Relaxed structures: MoC

Biaxial strain was applied to MoC in the (0001) plane. Positive strain is tensile. The atoms and the rest of the lattice relaxed, so that the only stress is the imposed one.

MoC (P-6m2), relaxed in AM05 (Quantum ESPRESSO):
{"group": "P-6m2", "cell": {"a": 2.886, "c": 2.803}, "sites": [["C", "1b", 0, 0, 0.5], ["Mo", "1e", "2/3", "1/3", 0]]}

MoC (P-6m2), -2% biaxial strain in the (0001) plane, relaxed in r2SCAN (our DFT code):
{"group": "P-6m2", "cell": {"a": 2.853, "c": 2.84}, "sites": [["C", "1b", 0, 0, 0.5], ["Mo", "1e", "2/3", "1/3", 0]]}

MoC (P-6m2), -2% biaxial strain in the (0001) plane, relaxed in PBEsol (our DFT code):
{"group": "P-6m2", "cell": {"a": 2.834, "c": 2.829}, "sites": [["C", "1b", 0, 0, 0.5], ["Mo", "1e", "2/3", "1/3", 0]]}

MoC (P-6m2), -2% biaxial strain in the (0001) plane, relaxed in AM05 (Quantum ESPRESSO):
{"group": "P-6m2", "cell": {"a": 2.829, "c": 2.827}, "sites": [["C", "1b", 0, 0, 0.5], ["Mo", "1e", "2/3", "1/3", 0]]}

MoC (P-6m2), -2% biaxial strain in the (0001) plane, relaxed in r2SCAN+rVV10 (VASP):
{"group": "P-6m2", "cell": {"a": 2.852, "c": 2.842}, "sites": [["C", "1b", 0, 0, 0.5], ["Mo", "1e", "2/3", "1/3", 0]]}

MoC (P-6m2), -2% biaxial strain in the (0001) plane, relaxed in TM (VASP):
{"group": "P-6m2", "cell": {"a": 2.844, "c": 2.844}, "sites": [["C", "1b", 0, 0, 0.5], ["Mo", "1e", "2/3", "1/3", 0]]}

MoC (P-6m2), -2% biaxial strain in the (0001) plane, relaxed in HSE03 (our DFT code):
{"group": "P-6m2", "cell": {"a": 2.832, "c": 2.823}, "sites": [["C", "1b", 0, 0, 0.5], ["Mo", "1e", "2/3", "1/3", 0]]}

MoC (P-6m2), -2% biaxial strain in the (0001) plane, relaxed in HSE06 (our DFT code):
{"group": "P-6m2", "cell": {"a": 2.83, "c": 2.822}, "sites": [["C", "1b", 0, 0, 0.5], ["Mo", "1e", "2/3", "1/3", 0]]}

MoC (P-6m2), -2% biaxial strain in the (0001) plane, relaxed in LDA (CP2K):
{"group": "P-6m2", "cell": {"a": 2.823, "c": 2.821}, "sites": [["C", "1b", 0, 0, 0.5], ["Mo", "1e", "2/3", "1/3", 0]]}

MoC (P-6m2), -1% biaxial strain in the (0001) plane, relaxed in r2SCAN (our DFT code):
{"group": "P-6m2", "cell": {"a": 2.882, "c": 2.829}, "sites": [["C", "1b", 0, 0, 0.5], ["Mo", "1e", "2/3", "1/3", 0]]}

MoC (P-6m2), -1% biaxial strain in the (0001) plane, relaxed in PBEsol (our DFT code):
{"group": "P-6m2", "cell": {"a": 2.863, "c": 2.817}, "sites": [["C", "1b", 0, 0, 0.5], ["Mo", "1e", "2/3", "1/3", 0]]}

MoC (P-6m2), -1% biaxial strain in the (0001) plane, relaxed in AM05 (Quantum ESPRESSO):
{"group": "P-6m2", "cell": {"a": 2.858, "c": 2.815}, "sites": [["C", "1b", 0, 0, 0.5], ["Mo", "1e", "2/3", "1/3", 0]]}

MoC (P-6m2), -1% biaxial strain in the (0001) plane, relaxed in r2SCAN+rVV10 (VASP):
{"group": "P-6m2", "cell": {"a": 2.881, "c": 2.831}, "sites": [["C", "1b", 0, 0, 0.5], ["Mo", "1e", "2/3", "1/3", 0]]}

MoC (P-6m2), -1% biaxial strain in the (0001) plane, relaxed in TM (VASP):
{"group": "P-6m2", "cell": {"a": 2.873, "c": 2.832}, "sites": [["C", "1b", 0, 0, 0.5], ["Mo", "1e", "2/3", "1/3", 0]]}

MoC (P-6m2), -1% biaxial strain in the (0001) plane, relaxed in HSE03 (our DFT code):
{"group": "P-6m2", "cell": {"a": 2.861, "c": 2.813}, "sites": [["C", "1b", 0, 0, 0.5], ["Mo", "1e", "2/3", "1/3", 0]]}

MoC (P-6m2), -1% biaxial strain in the (0001) plane, relaxed in HSE06 (our DFT code):
{"group": "P-6m2", "cell": {"a": 2.859, "c": 2.812}, "sites": [["C", "1b", 0, 0, 0.5], ["Mo", "1e", "2/3", "1/3", 0]]}

MoC (P-6m2), -1% biaxial strain in the (0001) plane, relaxed in LDA (CP2K):
{"group": "P-6m2", "cell": {"a": 2.852, "c": 2.808}, "sites": [["C", "1b", 0, 0, 0.5], ["Mo", "1e", "2/3", "1/3", 0]]}

MoC (P-6m2), +1% biaxial strain in the (0001) plane, relaxed in r2SCAN (our DFT code):
{"group": "P-6m2", "cell": {"a": 2.94, "c": 2.807}, "sites": [["C", "1b", 0, 0, 0.5], ["Mo", "1e", "2/3", "1/3", 0]]}

MoC (P-6m2), +1% biaxial strain in the (0001) plane, relaxed in PBEsol (our DFT code):
{"group": "P-6m2", "cell": {"a": 2.92, "c": 2.794}, "sites": [["C", "1b", 0, 0, 0.5], ["Mo", "1e", "2/3", "1/3", 0]]}

MoC (P-6m2), +1% biaxial strain in the (0001) plane, relaxed in AM05 (Quantum ESPRESSO):
{"group": "P-6m2", "cell": {"a": 2.915, "c": 2.792}, "sites": [["C", "1b", 0, 0, 0.5], ["Mo", "1e", "2/3", "1/3", 0]]}

MoC (P-6m2), +1% biaxial strain in the (0001) plane, relaxed in r2SCAN+rVV10 (VASP):
{"group": "P-6m2", "cell": {"a": 2.939, "c": 2.808}, "sites": [["C", "1b", 0, 0, 0.5], ["Mo", "1e", "2/3", "1/3", 0]]}

MoC (P-6m2), +1% biaxial strain in the (0001) plane, relaxed in TM (VASP):
{"group": "P-6m2", "cell": {"a": 2.931, "c": 2.809}, "sites": [["C", "1b", 0, 0, 0.5], ["Mo", "1e", "2/3", "1/3", 0]]}

MoC (P-6m2), +1% biaxial strain in the (0001) plane, relaxed in HSE03 (our DFT code):
{"group": "P-6m2", "cell": {"a": 2.919, "c": 2.794}, "sites": [["C", "1b", 0, 0, 0.5], ["Mo", "1e", "2/3", "1/3", 0]]}

MoC (P-6m2), +1% biaxial strain in the (0001) plane, relaxed in HSE06 (our DFT code):
{"group": "P-6m2", "cell": {"a": 2.917, "c": 2.794}, "sites": [["C", "1b", 0, 0, 0.5], ["Mo", "1e", "2/3", "1/3", 0]]}

MoC (P-6m2), +1% biaxial strain in the (0001) plane, relaxed in LDA (CP2K):
{"group": "P-6m2", "cell": {"a": 2.909, "c": 2.785}, "sites": [["C", "1b", 0, 0, 0.5], ["Mo", "1e", "2/3", "1/3", 0]]}

MoC (P-6m2), +2% biaxial strain in the (0001) plane, relaxed in r2SCAN (our DFT code):
{"group": "P-6m2", "cell": {"a": 2.969, "c": 2.797}, "sites": [["C", "1b", 0, 0, 0.5], ["Mo", "1e", "2/3", "1/3", 0]]}

MoC (P-6m2), +2% biaxial strain in the (0001) plane, relaxed in PBEsol (our DFT code):
{"group": "P-6m2", "cell": {"a": 2.949, "c": 2.784}, "sites": [["C", "1b", 0, 0, 0.5], ["Mo", "1e", "2/3", "1/3", 0]]}

MoC (P-6m2), +2% biaxial strain in the (0001) plane, relaxed in AM05 (Quantum ESPRESSO):
{"group": "P-6m2", "cell": {"a": 2.944, "c": 2.781}, "sites": [["C", "1b", 0, 0, 0.5], ["Mo", "1e", "2/3", "1/3", 0]]}

MoC (P-6m2), +2% biaxial strain in the (0001) plane, relaxed in r2SCAN+rVV10 (VASP):
{"group": "P-6m2", "cell": {"a": 2.968, "c": 2.799}, "sites": [["C", "1b", 0, 0, 0.5], ["Mo", "1e", "2/3", "1/3", 0]]}

MoC (P-6m2), +2% biaxial strain in the (0001) plane, relaxed in TM (VASP):
{"group": "P-6m2", "cell": {"a": 2.96, "c": 2.799}, "sites": [["C", "1b", 0, 0, 0.5], ["Mo", "1e", "2/3", "1/3", 0]]}

MoC (P-6m2), +2% biaxial strain in the (0001) plane, relaxed in HSE03 (our DFT code):
{"group": "P-6m2", "cell": {"a": 2.948, "c": 2.785}, "sites": [["C", "1b", 0, 0, 0.5], ["Mo", "1e", "2/3", "1/3", 0]]}

MoC (P-6m2), +2% biaxial strain in the (0001) plane, relaxed in HSE06 (our DFT code):
{"group": "P-6m2", "cell": {"a": 2.946, "c": 2.785}, "sites": [["C", "1b", 0, 0, 0.5], ["Mo", "1e", "2/3", "1/3", 0]]}

MoC (P-6m2), +2% biaxial strain in the (0001) plane, relaxed in LDA (CP2K):
{"group": "P-6m2", "cell": {"a": 2.938, "c": 2.774}, "sites": [["C", "1b", 0, 0, 0.5], ["Mo", "1e", "2/3", "1/3", 0]]}

MoC (P-6m2), +2% biaxial strain in the (0001) plane, other dimensions held, relaxed in r2SCAN (our DFT code):
{"group": "P-6m2", "cell": {"a": 2.969, "c": 2.818}, "sites": [["C", "1b", 0, 0, 0.5], ["Mo", "1e", "2/3", "1/3", 0]]}

MoC (P-6m2), +2% biaxial strain in the (0001) plane, other dimensions held, relaxed in PBEsol (our DFT code):
{"group": "P-6m2", "cell": {"a": 2.949, "c": 2.806}, "sites": [["C", "1b", 0, 0, 0.5], ["Mo", "1e", "2/3", "1/3", 0]]}

MoC (P-6m2), +2% biaxial strain in the (0001) plane, other dimensions held, relaxed in AM05 (Quantum ESPRESSO):
{"group": "P-6m2", "cell": {"a": 2.944, "c": 2.803}, "sites": [["C", "1b", 0, 0, 0.5], ["Mo", "1e", "2/3", "1/3", 0]]}

MoC (P-6m2), +2% biaxial strain in the (0001) plane, other dimensions held, relaxed in r2SCAN+rVV10 (VASP):
{"group": "P-6m2", "cell": {"a": 2.968, "c": 2.819}, "sites": [["C", "1b", 0, 0, 0.5], ["Mo", "1e", "2/3", "1/3", 0]]}

MoC (P-6m2), +2% biaxial strain in the (0001) plane, other dimensions held, relaxed in TM (VASP):
{"group": "P-6m2", "cell": {"a": 2.96, "c": 2.82}, "sites": [["C", "1b", 0, 0, 0.5], ["Mo", "1e", "2/3", "1/3", 0]]}

MoC (P-6m2), +2% biaxial strain in the (0001) plane, other dimensions held, relaxed in HSE03 (our DFT code):
{"group": "P-6m2", "cell": {"a": 2.948, "c": 2.803}, "sites": [["C", "1b", 0, 0, 0.5], ["Mo", "1e", "2/3", "1/3", 0]]}

MoC (P-6m2), +2% biaxial strain in the (0001) plane, other dimensions held, relaxed in HSE06 (our DFT code):
{"group": "P-6m2", "cell": {"a": 2.946, "c": 2.803}, "sites": [["C", "1b", 0, 0, 0.5], ["Mo", "1e", "2/3", "1/3", 0]]}

MoC (P-6m2), +2% biaxial strain in the (0001) plane, other dimensions held, relaxed in LDA (CP2K):
{"group": "P-6m2", "cell": {"a": 2.938, "c": 2.796}, "sites": [["C", "1b", 0, 0, 0.5], ["Mo", "1e", "2/3", "1/3", 0]]}
